Relaxed structures: GaAlN2

In GaAlN2, every Ga atom was replaced by B or Sc. Each began in the structure of GaAlN2, and the atoms and the lattice relaxed within its symmetry.

GaAlN2 (P-4m2), relaxed in MS2 (GPAW):
{"group": "P-4m2", "cell": {"a": 3.162, "c": 4.454}, "sites": [["Al", "1c", 0.5, 0.5, 0.5], ["Ga", "1a", 0, 0, 0], ["N", "2g", 0, 0.5, 0.2655]]}

BAlN2 (P-4m2), relaxed in MS2 (GPAW):
{"group": "P-4m2", "cell": {"a": 2.794, "c": 4.128}, "sites": [["Al", "1c", 0.5, 0.5, 0.5], ["B", "1a", 0, 0, 0], ["N", "2g", 0, 0.5, 0.2096]]}

ScAlN2 (P-4m2), relaxed in MS2 (GPAW):
{"group": "P-4m2", "cell": {"a": 3.264, "c": 4.661}, "sites": [["Al", "1c", 0.5, 0.5, 0.5], ["N", "2g", 0, 0.5, 0.2768], ["Sc", "1a", 0, 0, 0]]}

ScAlN2 (P-4m2), held on the lattice of GaAlN2, relaxed in LDA (ABINIT):
{"group": "P-4m2", "cell": {"a": 3.111, "c": 4.38}, "sites": [["Al", "1c", 0.5, 0.5, 0.5], ["N", "2g", 0, 0.5, 0.2787], ["Sc", "1a", 0, 0, 0]]}

ScAlN2 (P-4m2), held on the lattice of GaAlN2, relaxed in MS2 (GPAW):
{"group": "P-4m2", "cell": {"a": 3.162, "c": 4.454}, "sites": [["Al", "1c", 0.5, 0.5, 0.5], ["N", "2g", 0, 0.5, 0.279], ["Sc", "1a", 0, 0, 0]]}
